Relaxed structures: WMoN2

Superlattices of WMoN2 and WCrN2 were built with (0001) interfaces. Each has n planes of Mo and then n of Cr, and n was varied. Indices refer to the conventional cell of the ordered crystal (P63/mmc). Each stands free: its atoms and lattice relaxed, so the two kinds of layer share one in-plane lattice. The two pure crystals are given unstrained, in the same structure.

W2CrMoN4 (P-6m2), 2 + 2 superlattice, relaxed in PBEsol (VASP):
{"group": "P-6m2", "cell": {"a": 2.823, "c": 22.06}, "sites": [["Cr", "2g", 0, 0, 0.121], ["Mo", "2g", 0, 0, 0.3705], ["N", "2h", "1/3", "2/3", 0.0618], ["N", "2h", "1/3", "2/3", 0.4381], ["N", "2i", "2/3", "1/3", 0.1788], ["N", "2i", "2/3", "1/3", 0.3029], ["W", "1a", 0, 0, 0], ["W", "1b", 0, 0, 0.5], ["W", "2g", 0, 0, 0.2408]]}

WCrN2 (P63/mmc), relaxed in PBEsol (VASP):
{"group": "P6_3/mmc", "cell": {"a": 2.803, "c": 10.678}, "sites": [["Cr", "2a", 0, 0, 0], ["N", "4f", "1/3", "2/3", 0.1214], ["W", "2b", 0, 0, 0.25]]}
